Relaxed structures: Be3HgS2Se2

Films of Be3HgS2Se2 with (11-20) faces were cut to different thicknesses. Each has the bulk's composition, and bare surfaces. Indices refer to the conventional cell of the ordered crystal (R3m). The in-plane lattice was held at the bulk's, and all atoms relaxed.

The (11-20) surface of Be3HgS2Se2 (R3m), 3.6 Å film, relaxed in PBEsol (VASP):
16
Lattice="12.6228 -0.0021 0 -1.0553 6.236 0 0 0 14.825" pbc="T T F"
Se 1.116 1.281 5.922
Se 9.562 3.05 6.351
S 6.35 4.515 6.692
S 3.139 5.9 6.666
Be 2.99 1.271 7.032
Hg 12.079 2.975 7.03
Be 8.309 4.603 7.224
Be 5.09 6.017 7.219
Be 8.837 1.485 7.601
Be 5.618 2.899 7.606
Be 2.462 4.389 7.793
Hg 11.551 6.093 7.795
S 6.877 1.397 8.133
S 3.666 2.782 8.159
Se 9.035 6.168 8.474
Se 0.588 4.399 8.903

The (11-20) surface of Be3HgS2Se2 (R3m), 5.5 Å film, relaxed in PBEsol (VASP):
24
Lattice="12.6228 -0.0021 0 -1.0553 6.236 0 0 0 16.65" pbc="T T F"
Se 1.16 1.17 5.915
Se 9.322 2.754 6.357
Hg 11.874 2.828 6.51
S 6.257 4.391 6.591
S 3.162 5.927 6.572
Be 3.094 1.379 6.908
Be 8.248 4.54 6.961
Be 5.132 6.052 7.01
Hg 0.342 0.331 8.325
S 6.832 1.304 8.325
Be 8.926 1.7 8.325
S 3.659 2.816 8.325
Be 5.773 3.236 8.325
Se 0.517 4.297 8.325
Be 2.688 4.807 8.325
Se 9.102 6.032 8.325
Be 5.132 6.052 9.64
Be 3.094 1.379 9.742
Be 8.248 4.54 9.689
Hg 11.874 2.828 10.14
S 6.257 4.391 10.059
S 3.162 5.927 10.078
Se 9.322 2.754 10.293
Se 1.16 1.17 10.735

The (11-20) surface of Be3HgS2Se2 (R3m), 7.3 Å film, relaxed in PBEsol (VASP):
32
Lattice="12.6228 -0.0021 0 -1.0553 6.236 0 0 0 18.475" pbc="T T F"
Se 1.247 1.274 5.718
Se 9.315 2.732 6.339
Hg 11.882 2.773 6.495
S 6.23 4.371 6.662
S 3.157 5.932 6.662
Be 3.064 1.373 6.967
Be 8.213 4.475 7.031
Be 5.115 6.022 7.154
Hg 0.117 0.136 7.82
Be 8.941 1.662 8.26
Be 5.757 3.184 8.318
Se 0.476 4.261 8.321
Be 2.648 4.75 8.309
Se 9.047 5.975 8.336
S 6.837 1.28 8.392
S 3.653 2.792 8.361
Se 9.575 2.857 10.139
S 6.31 4.398 10.083
S 3.125 5.91 10.114
Be 6.285 0.066 10.157
Se 1.003 1.143 10.154
Be 3.175 1.632 10.166
Be 8.414 4.78 10.214
Hg -0.41 3.254 10.655
Be 5.643 2.904 11.321
Be 8.741 1.357 11.444
Be 2.537 4.491 11.508
S 6.757 1.253 11.813
S 3.684 2.814 11.813
Hg 11.355 5.891 11.98
Se 8.788 5.85 12.136
Se 0.72 4.392 12.757

The (11-20) surface of Be3HgS2Se2 (R3m), 9.1 Å film, relaxed in PBEsol (VASP):
40
Lattice="12.6228 -0.0021 0 -1.0553 6.236 0 0 0 20.2999" pbc="T T F"
Se 1.282 1.219 5.702
Hg 11.821 2.613 6.321
Se 9.264 2.68 6.342
S 6.218 4.35 6.714
S 3.168 5.947 6.685
Be 3.07 1.385 7
Be 8.206 4.452 7.035
Be 5.115 6.014 7.191
Hg 0.155 0.143 7.892
Se 0.523 4.235 8.013
Be 8.904 1.627 8.29
Se 9.049 5.961 8.318
S 6.822 1.265 8.444
S 3.661 2.801 8.412
Be 5.76 3.187 8.403
Be 2.667 4.767 8.352
Be 6.292 0.051 10.15
Se 1.003 1.219 10.15
Be 3.179 1.619 10.15
Se 9.445 2.793 10.15
Hg 11.983 3.363 10.15
S 6.287 4.363 10.15
Be 8.405 4.768 10.15
S 3.131 5.887 10.15
S 6.822 1.265 11.856
S 3.661 2.801 11.888
Be 5.76 3.187 11.897
Be 2.667 4.767 11.948
Be 8.904 1.627 12.01
Se 9.049 5.961 11.982
Se 0.523 4.235 12.287
Hg 0.155 0.143 12.408
Be 5.115 6.014 13.109
Be 3.07 1.385 13.3
Be 8.206 4.452 13.265
S 6.218 4.35 13.586
S 3.168 5.947 13.615
Hg 11.821 2.613 13.979
Se 9.264 2.68 13.958
Se 1.282 1.219 14.598
